Relaxed structures: Ti2Pt2S3Se5

The amount of Cl in Ti2Pt2S3Se5 was varied, by putting it in place of one S atom (site 3 of 3) in cells of 48 and 24 atoms. In each cell the atoms and the lattice relaxed.

Cl substituting for S (site 3 of 3) in Ti2Pt2S3Se5 (Pm), 8.33% Cl, relaxed in r2SCAN+D3(BJ):
48
Lattice="6.1926 7.15 0.0052 6.1926 -7.15 0.0052 -6.2014 0 -11.2642" pbc="T T T"
Ti -0.041 -3.575 -11.185
Ti -3.076 -1.792 -11.187
Ti 3.116 -1.789 -11.171
Ti -0.032 0 -11.191
Ti 6.144 0 -11.184
Ti -3.076 1.792 -11.187
Ti 3.116 1.789 -11.171
Ti -0.041 3.575 -11.185
S -2.082 -3.573 -9.87
S -2.076 0 -9.891
S 4.116 0 -9.866
S -2.082 3.573 -9.87
Se 1.021 -5.357 -9.709
Se 1.017 -1.783 -9.696
Se 1.017 1.783 -9.696
Se 1.021 5.357 -9.709
Cl 8.275 0 -7.087
S 2.069 -3.558 -6.917
S -1.039 -1.792 -6.946
S 5.146 -1.785 -6.931
S 2.083 0 -6.913
S -1.039 1.792 -6.946
S 5.146 1.785 -6.931
S 2.069 3.558 -6.917
Pt 3.112 -5.331 -5.691
Pt -0.004 -3.575 -5.7
Pt 3.096 -1.783 -5.665
Pt -0.001 0 -5.71
Pt 6.156 0 -5.689
Pt 3.096 1.783 -5.665
Pt -0.004 3.575 -5.7
Pt 3.112 5.331 -5.691
Se 4.119 -3.605 -4.338
Se 1.017 -1.782 -4.328
Se 7.216 -1.79 -4.329
Se -2.061 0 -4.346
Se 4.163 0 -4.326
Se 1.017 1.782 -4.328
Se 7.216 1.79 -4.329
Se 4.119 3.605 -4.338
Se 5.166 -5.364 -1.458
Se 5.164 -1.796 -1.475
Se 2.063 0 -1.455
Se 5.164 1.796 -1.475
Se 5.166 5.364 -1.458
Se 8.246 -3.57 -1.432
Se 8.248 0 -1.433
Se 8.246 3.57 -1.432

Cl substituting for S (site 3 of 3) in Ti2Pt2S3Se5 (Pm), 8.33% Cl, relaxed in rVV10:
48
Lattice="6.3071 7.2816 0.0066 6.3071 -7.2816 0.0066 -6.3185 0 -11.2493" pbc="T T T"
Ti -0.048 -3.642 -11.165
Ti -3.129 -1.825 -11.16
Ti -0.033 0 -11.165
Ti 6.245 0 -11.155
Ti -3.129 1.825 -11.16
Ti -0.048 3.642 -11.165
Ti 3.177 -1.826 -11.149
Ti 3.177 1.826 -11.149
S -2.116 0 -9.873
S -2.125 -3.639 -9.848
S 4.187 0 -9.845
S -2.125 3.639 -9.848
Se 1.037 -5.454 -9.675
Se 1.034 -1.816 -9.659
Se 1.034 1.816 -9.659
Se 1.037 5.454 -9.675
Cl 8.434 0 -7.114
S -1.059 -1.826 -6.965
S -1.059 1.826 -6.965
S 2.107 -3.625 -6.935
S 5.24 -1.814 -6.949
S 2.118 0 -6.932
S 5.24 1.814 -6.949
S 2.107 3.625 -6.935
Pt 3.171 -5.426 -5.681
Pt -0.005 -3.643 -5.694
Pt 3.15 -1.814 -5.659
Pt -0.004 0 -5.704
Pt 6.264 0 -5.676
Pt 3.15 1.814 -5.659
Pt -0.005 3.643 -5.694
Pt 3.171 5.426 -5.681
Se 4.197 -3.664 -4.296
Se 1.033 -1.817 -4.291
Se 7.351 -1.821 -4.29
Se -2.101 0 -4.31
Se 4.227 0 -4.281
Se 1.033 1.817 -4.291
Se 7.351 1.821 -4.29
Se 4.197 3.664 -4.296
Se 5.264 -5.464 -1.478
Se 5.26 -1.831 -1.497
Se 2.104 0 -1.476
Se 8.397 0 -1.452
Se 5.26 1.831 -1.497
Se 5.264 5.464 -1.478
Se 8.397 -3.636 -1.449
Se 8.397 3.636 -1.449

Cl substituting for S (site 3 of 3) in Ti2Pt2S3Se5 (Pm), 16.7% Cl, relaxed in r2SCAN+D3(BJ):
24
Lattice="6.1946 3.5741 0.0058 -6.1946 3.5741 -0.0058 0.0097 3.5741 11.3148" pbc="T T T"
Ti -0.032 3.574 0.055
Ti 6.162 3.574 0.058
Ti -3.073 5.363 0.072
Ti 3.121 5.359 0.078
S -2.07 3.574 1.371
S 4.126 3.574 1.376
Se 1.023 1.788 1.543
Se 1.023 5.36 1.543
Cl 2.118 7.148 4.234
S 2.092 3.574 4.366
S -1.033 5.37 4.356
S 5.162 5.352 4.362
Pt 0.011 3.574 5.582
Pt 3.136 5.317 5.636
Pt -3.058 5.405 5.63
Pt -0.06 7.148 5.629
Se -2.038 3.574 6.971
Se -5.166 5.365 6.961
Se 1.029 5.357 6.967
Se -2.077 7.148 6.982
Se -1.024 5.364 9.83
Se -1.024 8.932 9.83
Se -4.124 7.148 9.856
Se 2.065 7.148 9.865

Cl substituting for S (site 3 of 3) in Ti2Pt2S3Se5 (Pm), 16.7% Cl, relaxed in rVV10:
24
Lattice="6.31 3.6414 0.0096 -6.31 3.6414 -0.0096 0.0168 3.6414 11.2665" pbc="T T T"
Ti -0.036 3.641 0.06
Ti 6.269 3.641 0.069
Ti -3.124 5.463 0.074
Ti 3.186 5.461 0.084
S -2.111 3.641 1.373
S 4.203 3.641 1.382
Se 1.041 1.822 1.558
Se 1.041 5.461 1.558
Cl 2.159 7.283 4.176
S 2.134 3.641 4.32
S -1.048 5.473 4.309
S 5.262 5.452 4.319
Pt 0.013 3.641 5.561
Pt 3.198 5.414 5.618
Pt -3.112 5.51 5.609
Pt -0.053 7.283 5.606
Se -2.077 3.641 6.977
Se -5.258 5.466 6.965
Se 1.052 5.458 6.975
Se -2.106 7.283 6.993
Se -1.034 5.465 9.755
Se -4.192 7.283 9.78
Se 2.108 7.283 9.798
Se -1.034 9.101 9.755
